Relaxed structures: Pt4SSe7

In Pt4SSe7, one Pt atom in 8 (site 3 of 3) was replaced by Fe or In. All runs used one cell of 24 atoms, in which the atoms and the lattice relaxed.

Pt4SSe7 (Pm), relaxed in r2SCAN+rVV10 (VASP):
{"group": "Pm", "cell": {"a": 5.324, "b": 7.412, "c": 6.418, "beta": 90.11}, "sites": [["Pt", "1a", 0.9981, 0, 0.9993], ["Pt", "1b", 0.9996, 0.5, 0.0045], ["Pt", "2c", 0.9972, 0.2531, 0.498], ["S", "1b", 0.7778, 0.5, 0.3327], ["Se", "1a", 0.2371, 0, 0.6638], ["Se", "1a", 0.7514, 0, 0.3318], ["Se", "1b", 0.2441, 0.5, 0.6701], ["Se", "2c", 0.2476, 0.2493, 0.1671], ["Se", "2c", 0.7512, 0.2516, 0.8337]]}

Fe substituting for Pt (site 3 of 3) in Pt4SSe7 (Pm), 1 in 8, relaxed in r2SCAN+rVV10 (VASP):
24
Lattice="-5.0519 0 -6.3946 5.0661 0 -6.4049 5.059 -7.4033 -0.0052" pbc="T T T"
Se 1.328 -1.843 -11.733
S 3.951 -3.702 -10.781
Se 3.756 -7.398 -10.681
Pt 5.052 -5.521 -9.643
Pt -0.002 -1.886 -9.591
Se 1.263 -0.007 -8.55
Se 1.271 -3.702 -8.414
Se 3.743 -5.541 -7.475
Se 3.743 -1.862 -7.475
Se -1.26 -1.95 -7.406
Pt 5.061 -3.702 -6.378
Pt -0.006 -0.019 -6.405
Fe -0.009 -3.702 -6.347
Se 1.272 -5.48 -5.384
Se 1.272 -1.924 -5.384
Se 6.379 -5.56 -5.339
S 3.892 -3.702 -4.259
Se -1.31 -0.005 -4.276
Pt 5.05 -5.518 -3.196
Pt -0.014 -1.883 -3.238
Se 6.315 -7.396 -2.155
Se 1.287 -3.702 -2.124
Se 3.792 -5.453 -1.011
Pt 5.046 -7.384 -0.01

Fe substituting for Pt (site 3 of 3) in Pt4SSe7 (Pm), 1 in 8, relaxed in rev-vdW-DF2 (VASP):
24
Lattice="-4.9492 0 -6.446 4.9588 0 -6.453 4.954 -7.4602 -0.0035" pbc="T T T"
Se 1.327 -1.854 -11.823
S 3.839 -3.73 -10.877
Se 3.64 -7.456 -10.763
Pt 4.942 -5.561 -9.721
Pt -0.006 -1.902 -9.664
Se 1.265 -0.007 -8.619
Se 1.271 -3.73 -8.461
Se 3.631 -5.586 -7.534
Se -1.263 -1.978 -7.455
Se 3.631 -1.874 -7.534
Pt -0.008 -0.022 -6.454
Fe -0.005 -3.73 -6.395
Pt 4.952 -3.73 -6.425
Se 6.277 -5.606 -5.377
Se 1.273 -5.508 -5.433
Se 1.273 -1.952 -5.433
S 3.785 -3.73 -4.288
Se -1.319 -0.004 -4.31
Pt -0.017 -1.899 -3.268
Pt 4.943 -5.558 -3.218
Se 6.214 -7.454 -2.173
Se 1.288 -3.73 -2.141
Se 3.686 -5.482 -1.009
Pt 4.941 -7.438 -0.008

In substituting for Pt (site 3 of 3) in Pt4SSe7 (Pm), 1 in 8, relaxed in r2SCAN+rVV10 (VASP):
24
Lattice="-5.2915 0 -6.4979 5.2379 0 -6.4533 5.2647 -7.4791 0.0223" pbc="T T T"
Se 1.252 -1.867 -11.875
Se 3.921 -7.441 -10.767
S 4.042 -3.74 -10.586
Pt -0.095 -1.887 -9.751
Pt 5.257 -5.594 -9.676
Se 1.283 -3.74 -8.786
Se 1.206 -0.038 -8.662
Se -1.453 -1.736 -7.628
Se 3.928 -5.586 -7.524
Se 3.928 -1.894 -7.524
Pt 5.224 -7.46 -6.459
Pt 5.224 -0.019 -6.459
In -0.058 -3.74 -6.445
Pt 5.24 -3.74 -6.422
Se 6.543 -5.612 -5.377
Se 1.377 -5.757 -5.333
Se 1.377 -1.722 -5.333
S 4.035 -3.74 -4.323
Se -1.317 -0.038 -4.314
Pt 5.197 -5.592 -3.253
Pt 0.019 -1.885 -3.222
Se 6.497 -7.441 -2.164
Se 1.33 -3.74 -2.11
Se 3.839 -5.743 -1.13

In substituting for Pt (site 3 of 3) in Pt4SSe7 (Pm), 1 in 8, relaxed in rev-vdW-DF2 (VASP):
24
Lattice="-5.108 0 -6.5547 5.0726 0 -6.523 5.0903 -7.5572 0.0159" pbc="T T T"
Se 1.274 -1.889 -11.992
Se 3.759 -7.522 -10.879
S 3.889 -3.779 -10.697
Pt 5.095 -5.649 -9.775
Pt -0.081 -1.909 -9.85
Se 1.292 -3.779 -8.863
Se 1.218 -0.037 -8.75
Se -1.438 -1.753 -7.707
Se 3.76 -5.641 -7.605
Se 3.76 -1.916 -7.605
Pt 5.059 -7.535 -6.529
In -0.051 -3.779 -6.506
Pt 5.075 -3.779 -6.491
Pt 5.059 -0.022 -6.529
Se 1.38 -5.818 -5.381
Se 6.382 -5.668 -5.437
Se 1.38 -1.739 -5.381
S 3.863 -3.779 -4.376
Se -1.314 -0.036 -4.356
Pt 5.027 -5.648 -3.295
Pt 0.022 -1.908 -3.252
Se 6.326 -7.521 -2.195
Se 1.341 -3.779 -2.123
Se 3.67 -5.804 -1.152
